Relaxed structures: Ta4AlC3

The amount of Ru in Ta4AlC3 was varied, by putting it in place of one Ta atom (6-fold site) in cells of 64 and 16 atoms. In each cell the atoms and the lattice relaxed.

Ta4AlC3 (P63/mmc), relaxed in vdW-DF3-opt2 (Quantum ESPRESSO):
{"group": "P6_3/mmc", "cell": {"a": 3.126, "c": 24.162}, "sites": [["Al", "2c", "1/3", "2/3", 0.25], ["C", "2a", 0, 0, 0], ["C", "4f", "1/3", "2/3", 0.608], ["Ta", "4e", 0, 0, 0.1575], ["Ta", "4f", "1/3", "2/3", 0.0552]]}

Ta4AlC3 (P63/mmc), relaxed in MS2 (GPAW):
{"group": "P6_3/mmc", "cell": {"a": 3.116, "c": 24.068}, "sites": [["Al", "2c", "1/3", "2/3", 0.25], ["C", "2a", 0, 0, 0], ["C", "4f", "1/3", "2/3", 0.6079], ["Ta", "4e", 0, 0, 0.1577], ["Ta", "4f", "1/3", "2/3", 0.0553]]}

Ru substituting for Ta (6-fold site) in Ta4AlC3 (P63/mmc), 3.12% Ru, relaxed in r2SCAN (our DFT code):
{"group": "P3m1", "cell": {"a": 6.232, "c": 24.212}, "sites": [["Al", "1a", 0, 0, 0.2499], ["Al", "1c", "2/3", "1/3", 0.7501], ["Al", "3d", 0.1675, 0.335, 0.7501], ["Al", "3d", 0.5013, 0.0026, 0.25], ["C", "1a", 0, 0, 0.608], ["C", "1a", 0, 0, 0.8925], ["C", "1b", "1/3", "2/3", 0.001], ["C", "1b", "1/3", "2/3", 0.5001], ["C", "1c", "2/3", "1/3", 0.1081], ["C", "1c", "2/3", "1/3", 0.3921], ["C", "3d", 0.0006, 0.5003, 0.8925], ["C", "3d", 0.166, 0.332, 0.1077], ["C", "3d", 0.1669, 0.3338, 0.3922], ["C", "3d", 0.3333, 0.1666, 0.5001], ["C", "3d", 0.3398, 0.1699, 0.9995], ["C", "3d", 0.5, 0.0001, 0.608], ["Ru", "1a", 0, 0, 0.0478], ["Ta", "1a", 0, 0, 0.4447], ["Ta", "1b", "1/3", "2/3", 0.1607], ["Ta", "1b", "1/3", "2/3", 0.3424], ["Ta", "1b", "1/3", "2/3", 0.6574], ["Ta", "1b", "1/3", "2/3", 0.8421], ["Ta", "1c", "2/3", "1/3", 0.5555], ["Ta", "1c", "2/3", "1/3", 0.9424], ["Ta", "3d", 0.1658, 0.3315, 0.9461], ["Ta", "3d", 0.1664, 0.3329, 0.5553], ["Ta", "3d", 0.3319, 0.166, 0.8419], ["Ta", "3d", 0.3331, 0.1665, 0.6576], ["Ta", "3d", 0.3332, 0.1666, 0.3427], ["Ta", "3d", 0.3332, 0.1666, 0.158], ["Ta", "3d", 0.5002, 0.0003, 0.4448], ["Ta", "3d", 0.5002, 0.0004, 0.0552]]}

Ru substituting for Ta (6-fold site) in Ta4AlC3 (P63/mmc), 3.12% Ru, relaxed in PBEsol (our DFT code):
{"group": "P3m1", "cell": {"a": 6.21, "c": 24.077}, "sites": [["Al", "1a", 0, 0, 0.2496], ["Al", "1c", "2/3", "1/3", 0.7502], ["Al", "3d", 0.1673, 0.3347, 0.7502], ["Al", "3d", 0.5012, 0.0024, 0.2496], ["C", "1a", 0, 0, 0.6081], ["C", "1a", 0, 0, 0.8924], ["C", "1b", "1/3", "2/3", 0.0006], ["C", "1b", "1/3", "2/3", 0.5], ["C", "1c", "2/3", "1/3", 0.1075], ["C", "1c", "2/3", "1/3", 0.3919], ["C", "3d", 0.1669, 0.3339, 0.392], ["C", "3d", 0.1674, 0.3348, 0.1082], ["C", "3d", 0.3334, 0.1667, 0.5001], ["C", "3d", 0.3342, 0.1671, 0.0001], ["C", "3d", 0.5001, 0.0001, 0.608], ["C", "3d", 0.5001, 0.0001, 0.8924], ["Ru", "1a", 0, 0, 0.0537], ["Ta", "1a", 0, 0, 0.4447], ["Ta", "1b", "1/3", "2/3", 0.159], ["Ta", "1b", "1/3", "2/3", 0.3423], ["Ta", "1b", "1/3", "2/3", 0.6572], ["Ta", "1b", "1/3", "2/3", 0.8429], ["Ta", "1c", "2/3", "1/3", 0.5553], ["Ta", "1c", "2/3", "1/3", 0.9433], ["Ta", "3d", 0.1663, 0.3325, 0.9456], ["Ta", "3d", 0.1664, 0.3329, 0.5551], ["Ta", "3d", 0.3326, 0.1663, 0.8425], ["Ta", "3d", 0.333, 0.1665, 0.6575], ["Ta", "3d", 0.3333, 0.1666, 0.1569], ["Ta", "3d", 0.3334, 0.1667, 0.3427], ["Ta", "3d", 0.5002, 0.0004, 0.4448], ["Ta", "3d", 0.5007, 0.0015, 0.0546]]}

Ru substituting for Ta (6-fold site) in Ta4AlC3 (P63/mmc), 3.12% Ru, relaxed in HSE06 (our DFT code):
{"group": "P3m1", "cell": {"a": 6.217, "c": 24.167}, "sites": [["Al", "1a", 0, 0, 0.2501], ["Al", "1c", "2/3", "1/3", 0.7501], ["Al", "3d", 0.1674, 0.3348, 0.7501], ["Al", "3d", 0.501, 0.002, 0.2501], ["C", "1a", 0, 0, 0.6078], ["C", "1a", 0, 0, 0.8928], ["C", "1b", "1/3", "2/3", 0.0011], ["C", "1b", "1/3", "2/3", 0.5001], ["C", "1c", "2/3", "1/3", 0.1081], ["C", "1c", "2/3", "1/3", 0.3924], ["C", "3d", 0.001, 0.5005, 0.8927], ["C", "3d", 0.1648, 0.3296, 0.1071], ["C", "3d", 0.1669, 0.3337, 0.3925], ["C", "3d", 0.3333, 0.1666, 0.5002], ["C", "3d", 0.3413, 0.1706, 0.9993], ["C", "3d", 0.5, 0.0001, 0.6078], ["Ru", "1a", 0, 0, 0.0461], ["Ta", "1a", 0, 0, 0.4447], ["Ta", "1b", "1/3", "2/3", 0.1607], ["Ta", "1b", "1/3", "2/3", 0.3429], ["Ta", "1b", "1/3", "2/3", 0.6571], ["Ta", "1b", "1/3", "2/3", 0.8422], ["Ta", "1c", "2/3", "1/3", 0.5556], ["Ta", "1c", "2/3", "1/3", 0.9423], ["Ta", "3d", 0.1656, 0.3313, 0.9463], ["Ta", "3d", 0.1665, 0.333, 0.5554], ["Ta", "3d", 0.3318, 0.1659, 0.8421], ["Ta", "3d", 0.3331, 0.1666, 0.6573], ["Ta", "3d", 0.3331, 0.1666, 0.3431], ["Ta", "3d", 0.3335, 0.1668, 0.158], ["Ta", "3d", 0.5001, 0.0002, 0.0552], ["Ta", "3d", 0.5001, 0.0002, 0.4448]]}

Ru substituting for Ta (6-fold site) in Ta4AlC3 (P63/mmc), 3.12% Ru, relaxed in HISS (our DFT code):
{"group": "P3m1", "cell": {"a": 6.197, "c": 24.112}, "sites": [["Al", "1a", 0, 0, 0.25], ["Al", "1c", "2/3", "1/3", 0.7501], ["Al", "3d", 0.1673, 0.3346, 0.7501], ["Al", "3d", 0.5013, 0.0026, 0.25], ["C", "1a", 0, 0, 0.6076], ["C", "1a", 0, 0, 0.893], ["C", "1b", "1/3", "2/3", 0.001], ["C", "1b", "1/3", "2/3", 0.5001], ["C", "1c", "2/3", "1/3", 0.1079], ["C", "1c", "2/3", "1/3", 0.3926], ["C", "3d", 0.0014, 0.5007, 0.8929], ["C", "3d", 0.1652, 0.3304, 0.1069], ["C", "3d", 0.1669, 0.3339, 0.3927], ["C", "3d", 0.3333, 0.1666, 0.5002], ["C", "3d", 0.3421, 0.171, 0.9991], ["C", "3d", 0.5, 0.0001, 0.6076], ["Ru", "1a", 0, 0, 0.0465], ["Ta", "1a", 0, 0, 0.4448], ["Ta", "1b", "1/3", "2/3", 0.1609], ["Ta", "1b", "1/3", "2/3", 0.3429], ["Ta", "1b", "1/3", "2/3", 0.657], ["Ta", "1b", "1/3", "2/3", 0.8422], ["Ta", "1c", "2/3", "1/3", 0.5555], ["Ta", "1c", "2/3", "1/3", 0.9423], ["Ta", "3d", 0.1655, 0.3311, 0.9465], ["Ta", "3d", 0.1665, 0.3329, 0.5553], ["Ta", "3d", 0.3318, 0.1659, 0.8423], ["Ta", "3d", 0.333, 0.1665, 0.6572], ["Ta", "3d", 0.3332, 0.1666, 0.3432], ["Ta", "3d", 0.3336, 0.1668, 0.1579], ["Ta", "3d", 0.5001, 0.0001, 0.055], ["Ta", "3d", 0.5002, 0.0003, 0.4449]]}

Ru substituting for Ta (6-fold site) in Ta4AlC3 (P63/mmc), 12.5% Ru, relaxed in r2SCAN (our DFT code):
16
Lattice="3.1426 0 0 -1.5713 2.7216 0 0 0 23.7191" pbc="T T T"
C 0 0 0.065
Ru 0 1.814 1.47
C 1.571 0.907 2.384
Ta 0 0 3.588
Al 0 1.814 5.817
Ta 0 0 8.047
C 1.571 0.907 9.236
Ta 0 1.814 10.498
C 0 0 11.834
Ta 1.571 0.907 13.168
C 0 1.814 14.431
Ta 0 0 15.623
Al 1.571 0.907 17.85
Ta 0 0 20.048
C 0 1.814 21.26
Ta 1.571 0.907 22.574

Ru substituting for Ta (6-fold site) in Ta4AlC3 (P63/mmc), 12.5% Ru, relaxed in PBEsol (our DFT code):
16
Lattice="3.1309 0 0 -1.5654 2.7114 0 0 0 23.5465" pbc="T T T"
C 0 0 0.114
Ru 0 1.808 1.4
C 1.565 0.904 2.366
Ta 0 0 3.528
Al 0 1.808 5.758
Ta 0 0 7.984
C 1.565 0.904 9.162
Ta 0 1.808 10.423
C 0 0 11.748
Ta 1.565 0.904 13.073
C 0 1.808 14.335
Ta 0 0 15.513
Al 1.565 0.904 17.734
Ta 0 0 19.929
C 0 1.808 21.127
Ta 1.565 0.904 22.407

Ru substituting for Ta (6-fold site) in Ta4AlC3 (P63/mmc), 12.5% Ru, relaxed in vdW-DF3-opt2 (Quantum ESPRESSO):
16
Lattice="3.1467 0 0 -1.5734 2.7251 0 0 0 23.6613" pbc="T T T"
C 0 0 0.106
Ru 0 1.817 1.399
C 1.573 0.908 2.397
Ta 0 0 3.55
Al 0 1.817 5.789
Ta 0 0 8.023
C 1.573 0.908 9.209
Ta 0 1.817 10.475
C 0 0 11.806
Ta 1.573 0.908 13.136
C 0 1.817 14.403
Ta 0 0 15.59
Al 1.573 0.908 17.817
Ta 0 0 20.019
C 0 1.817 21.227
Ta 1.573 0.908 22.514

Ru substituting for Ta (6-fold site) in Ta4AlC3 (P63/mmc), 12.5% Ru, relaxed in MS2 (GPAW):
16
Lattice="3.1362 0 0 -1.5681 2.716 0 0 0 23.5777" pbc="T T T"
C 0 0 0.113
Ru 0 1.811 1.359
C 1.568 0.905 2.41
Ta 0 0 3.53
Al 0 1.811 5.771
Ta 0 0 7.994
C 1.568 0.905 9.181
Ta 0 1.811 10.438
C 0 0 11.767
Ta 1.568 0.905 13.095
C 0 1.811 14.352
Ta 0 0 15.539
Al 1.568 0.905 17.754
Ta 0 0 19.941
C 0 1.811 21.156
Ta 1.568 0.905 22.433

Ru substituting for Ta (6-fold site) in Ta4AlC3 (P63/mmc), 12.5% Ru, relaxed in HSE06 (our DFT code):
16
Lattice="3.1371 0 0 -1.5686 2.7168 0 0 0 23.6232" pbc="T T T"
C 0 0 0.09
Ru 0 1.811 1.439
C 1.569 0.906 2.358
Ta 0 0 3.535
Al 0 1.811 5.782
Ta 0 0 8.014
C 1.569 0.906 9.196
Ta 0 1.811 10.452
C 0 0 11.787
Ta 1.569 0.906 13.116
C 0 1.811 14.372
Ta 0 0 15.56
Al 1.569 0.906 17.787
Ta 0 0 19.982
C 0 1.811 21.197
Ta 1.569 0.906 22.507

Ru substituting for Ta (6-fold site) in Ta4AlC3 (P63/mmc), 12.5% Ru, relaxed in HISS (our DFT code):
16
Lattice="3.1272 0 0 -1.5636 2.7083 0 0 0 23.5717" pbc="T T T"
C 0 0 0.081
Ru 0 1.806 1.429
C 1.564 0.903 2.375
Ta 0 0 3.522
Al 0 1.806 5.77
Ta 0 0 7.994
C 1.564 0.903 9.178
Ta 0 1.806 10.429
C 0 0 11.759
Ta 1.564 0.903 13.081
C 0 1.806 14.333
Ta 0 0 15.525
Al 1.564 0.903 17.745
Ta 0 0 19.933
C 0 1.806 21.156
Ta 1.564 0.903 22.477
